V3In2O8 (P4bm)

The starting structure is that of V3Tl2O8 (P4bm), with Tl replaced by In.

VASP relaxed the atoms and the lattice in PBE+U, with PBE PAW potentials (O, V_pv, In_d), a 520 eV cutoff, Gaussian smearing of 0.05 eV, U = 3.25 eV on V d and 3×3×4 k-points along the computed cell's own vectors. r2SCAN was run once at that geometry, with no U, from the same starting spins. The spins are collinear and spin–orbit coupling is left out, so no moment has an orbital part. An atom's moment is the part within a sphere round it, so the atoms' moments needn't add up to the cell's. In a test, such moments on V to Ni lay typically 0.2 to 0.4 μB from measured ordered moments. In a test, a search of spin orders like the one below ended with antiparallel spins for three in four known antiferromagnets, and with parallel ones for seven in eight ferromagnets.

Computing times, on virtual CPUs of a shared Intel Xeon server
Method | k-points | Work | Runs | Total CPU time
PBE+U (VASP) | 3×3×4 | 1 cell of 26 atoms, relaxed | 4 | 2.6 h
r2SCAN (VASP) | 3×3×4 | 1 cell of 26 atoms, fixed geometry | 1 | 96 min
A total includes any relaxation, mostly from another method's geometry, and further runs for band edges, spin states, other properties or references, whose cells and meshes can differ.

The PBE+U formation energy is against the pure elements, each relaxed by the same method but with no U on V. It includes the fitted corrections of Wang et al. (2021) that the Materials Project uses: −0.687 eV for each O and −1.700 eV for each V. In a test on known compounds, such values lay typically 0.05 eV per atom from measured enthalpies, and over 0.18 in one case of ten. It doesn't show whether the crystal is stable against other compounds.

The crystal is tetragonal, P4bm (No. 100), with a = 9.053 Å, c = 5.673 Å. These and the sites are of the conventional cell, and the computed one has 26 atoms.

Element | Site | Position | Spin moment in PBE+U (μB) | Spin moment in r2SCAN (μB)
O | 2b | 0, 1/2, 0.3637 | 0.00 | 0.00
O | 4c | 0.1552, 0.3448, 0.9976 | 0.00 | 0.00
O | 8d | 0.0905, 0.1924, 0.4207 | −0.01 | −0.01
O | 2a | 0, 0, 0.0317 | −0.12 | −0.13
V | 4c | 0.1386, 0.3614, 0.2897 | 0.05 | 0.08
V | 2a | 0, 0, 0.3196 | 1.03 | 0.97
In | 4c | 0.3135, 0.1865, 0.7425 | 0.00 | 0.00

Property | Method and value
Net spin moment of the 26-atom cell | PBE+U gives 2.00 μB, r2SCAN gives 1.99 μB
Formation energy | PBE+U gives −2.086 eV/atom
Volume | PBE+U gives 17.88 Å³ per atom

In PBE+U the state given has parallel spins, and a gap at the computed k-points. Its spins started with sizes of 3 μB on V. The crystal was first relaxed from a start with parallel spins, and one other pattern of signs was then tried at that geometry. The first state is the one given. The other had antiparallel spins that cancel, and lay within 1 meV per atom of V of it, above or below. So small a difference leaves the true order open. The relaxation kept the symmetry of the atoms and their starting spins. Any distortions of under 0.02 Å were then averaged out.